Relaxed structures: Cd8STe7

One point defect at a time was put into Cd8STe7: Cd vacancy (site 1 of 4); Te vacancy (site 1 of 4); S-on-Te antisite (site 2 of 4). The perfect cell has 32 atoms. Its lattice was held, and the atoms relaxed.

A neutral Cd vacancy (site 1 of 4) in Cd8STe7 (Amm2), 32-atom cell, relaxed in r2SCAN:
31
Lattice="0 -9.1594 0 9.1625 0 0 0 0 12.91" pbc="T T T"
Cd 2.164 -4.588 0.096
Cd 6.998 -4.588 0.096
Cd 2.058 -0.039 0.145
Cd 7.104 -0.039 0.145
Te 4.581 -9.138 1.589
Te 4.581 -4.573 1.633
S 0 -0.048 1.581
Te 0 -4.747 1.867
Cd 0 -2.141 2.959
Cd 4.581 -6.858 3.349
Cd 4.581 -2.26 3.304
Te 2.079 -6.813 4.717
Te 7.083 -6.813 4.717
Te 2.206 -2.269 4.841
Te 6.956 -2.269 4.841
Cd 2.261 -9.053 6.391
Cd 6.902 -9.053 6.391
Cd 2.12 -4.617 6.496
Cd 7.043 -4.617 6.496
Te 4.581 -9.127 8.044
S 0 -4.582 8.041
Te 4.581 -4.587 8.015
Te 0 -9.15 8.1
Cd 0 -2.477 9.545
Cd 0 -6.681 9.562
Cd 4.581 -2.299 9.7
Cd 4.581 -6.842 9.751
Te 2.231 -6.885 11.324
Te 6.931 -6.885 11.324
Te 2.241 -2.316 11.293
Te 6.921 -2.316 11.293

A neutral Cd vacancy (site 1 of 4) in Cd8STe7 (Amm2), 32-atom cell, relaxed in PBEsol:
31
Lattice="0 -9.0676 0 9.0675 0 0 0 0 12.7735" pbc="T T T"
Cd 2.13 -4.543 0.109
Cd 6.938 -4.543 0.109
Cd 2.035 -0.043 0.144
Cd 7.033 -0.043 0.144
Te 4.534 -9.041 1.576
Te 4.534 -4.53 1.622
S 0 -0.028 1.586
Te 0 -4.738 1.894
Cd 0 -2.131 2.916
Cd 4.534 -6.788 3.333
Cd 4.534 -2.236 3.268
Te 2.019 -6.737 4.631
Te 7.049 -6.737 4.631
Te 2.178 -2.242 4.79
Te 6.889 -2.242 4.79
Cd 2.235 -8.943 6.312
Cd 6.832 -8.943 6.312
Cd 2.097 -4.58 6.417
Cd 6.97 -4.58 6.417
Te 4.534 -4.544 7.92
Te 0 -9.058 8.014
Te 4.534 -9.032 7.951
S 0 -4.538 7.953
Cd 0 -2.453 9.442
Cd 0 -6.615 9.464
Cd 4.534 -6.772 9.647
Cd 4.534 -2.275 9.59
Te 2.209 -6.816 11.212
Te 6.858 -6.816 11.212
Te 2.218 -2.298 11.18
Te 6.85 -2.298 11.18

A neutral Te vacancy (site 1 of 4) in Cd8STe7 (Amm2), 32-atom cell, relaxed in r2SCAN:
31
Lattice="0 -9.1594 0 9.1625 0 0 0 0 12.91" pbc="T T T"
Cd 2.397 -4.533 0.042
Cd 2.194 -9.133 0.113
Cd 6.967 -9.097 0.07
Cd 6.797 -4.488 0.074
S 9.146 -9.074 1.564
Te 0.028 -4.544 1.635
Te 4.583 -9.133 1.68
Te 4.547 -4.251 1.835
Cd 8.7 -2.053 2.825
Cd 9.126 -6.986 3.158
Cd 4.57 -6.718 3.167
Cd 4.016 -1.975 3.841
Te 2.262 -6.985 4.816
Te 6.886 -6.906 4.848
Te 6.845 -2.287 4.867
Cd 2.6 -0.607 5.833
Cd 7.109 -4.62 6.476
Cd 7.02 -0.026 6.567
Cd 2.163 -5.122 6.874
Te 0.335 -0.09 7.869
Te 4.582 -9.133 7.972
S 0 -4.645 8.098
Te 4.634 -4.529 8.057
Cd 0.041 -6.874 9.529
Cd 0.044 -2.403 9.502
Cd 4.603 -6.89 9.692
Cd 4.587 -2.171 9.716
Te 2.272 -6.842 11.316
Te 6.941 -6.808 11.296
Te 2.25 -2.251 11.302
Te 6.959 -2.235 11.269

A neutral Te vacancy (site 1 of 4) in Cd8STe7 (Amm2), 32-atom cell, relaxed in PBEsol:
31
Lattice="0 -9.0676 0 9.0675 0 0 0 0 12.7735" pbc="T T T"
Cd 2.379 -4.489 0.043
Cd 2.17 -9.042 0.114
Cd 6.896 -9.007 0.074
Cd 6.73 -4.442 0.072
S 9.052 -8.98 1.547
Te 0.031 -4.506 1.614
Te 4.534 -9.045 1.671
Te 4.504 -4.191 1.826
Cd 8.613 -2.037 2.795
Cd 9.029 -6.917 3.128
Cd 4.517 -6.644 3.134
Cd 3.976 -1.954 3.796
Te 2.239 -6.934 4.77
Te 6.806 -6.843 4.798
Te 6.752 -2.269 4.81
Cd 2.57 -0.604 5.778
Cd 7.032 -4.576 6.408
Cd 6.954 -0.034 6.496
Cd 2.141 -5.068 6.799
Te 0.349 -0.085 7.776
Te 4.531 -9.042 7.879
S 9.063 -4.593 8.012
Te 4.591 -4.479 7.975
Cd 0.046 -6.797 9.425
Cd 0.041 -2.374 9.397
Cd 4.556 -6.819 9.585
Cd 4.538 -2.146 9.615
Te 6.887 -2.209 11.148
Te 2.252 -6.775 11.197
Te 6.87 -6.742 11.176
Te 2.223 -2.229 11.183

A neutral S-on-Te antisite (site 2 of 4) in Cd8STe7 (Amm2), 32-atom cell, relaxed in r2SCAN:
32
Lattice="0 -9.1594 0 9.1625 0 0 0 0 12.91" pbc="T T T"
Cd 2.29 -4.58 0.007
Cd 6.872 -4.58 0.007
Cd 2.276 0 0.224
Cd 6.886 0 0.224
Te 0 -4.58 1.648
Te 4.581 -4.58 1.644
S 0 0 1.591
S 4.581 0 1.6
Cd 0 -7.049 3.094
Cd 4.581 -7.032 3.12
Cd 0 -2.11 3.094
Cd 4.581 -2.128 3.12
Te 2.271 -6.878 4.789
Te 6.892 -6.878 4.789
Te 2.271 -2.281 4.789
Te 6.892 -2.281 4.789
Cd 2.281 0 6.442
Cd 6.881 0 6.442
Cd 2.135 -4.58 6.511
Cd 7.028 -4.58 6.511
Te 4.581 -4.58 8.05
S 0 -4.58 8.057
Te 0 0 8.096
Te 4.581 0 8.078
Cd 0 -6.717 9.587
Cd 0 -2.442 9.587
Cd 4.581 -6.87 9.737
Cd 4.581 -2.289 9.737
Te 2.252 -6.912 11.344
Te 6.91 -6.912 11.344
Te 2.252 -2.247 11.344
Te 6.91 -2.247 11.344

A neutral S-on-Te antisite (site 2 of 4) in Cd8STe7 (Amm2), 32-atom cell, relaxed in PBEsol:
32
Lattice="0 -9.0676 0 9.0675 0 0 0 0 12.7735" pbc="T T T"
Cd 2.266 -4.534 0.007
Cd 6.801 -4.534 0.007
Cd 2.254 0 0.221
Cd 6.813 0 0.221
Te 0 -4.534 1.634
Te 4.534 -4.534 1.629
S 0 0 1.571
S 4.534 0 1.583
Cd 0 -6.981 3.061
Cd 4.534 -6.962 3.088
Cd 0 -2.087 3.061
Cd 4.534 -2.106 3.088
Te 2.247 -6.807 4.739
Te 6.82 -6.807 4.739
Te 2.247 -2.261 4.739
Te 6.82 -2.261 4.739
Cd 2.112 -4.534 6.444
Cd 6.955 -4.534 6.444
Cd 2.257 0 6.372
Cd 6.81 0 6.372
S 0 -4.534 7.973
Te 4.534 -4.534 7.963
Te 0 0 8.012
Te 4.534 0 7.992
Cd 0 -6.649 9.485
Cd 0 -2.418 9.485
Cd 4.534 -6.801 9.633
Cd 4.534 -2.267 9.633
Te 2.229 -6.843 11.223
Te 6.839 -6.843 11.223
Te 2.229 -2.224 11.223
Te 6.839 -2.224 11.223
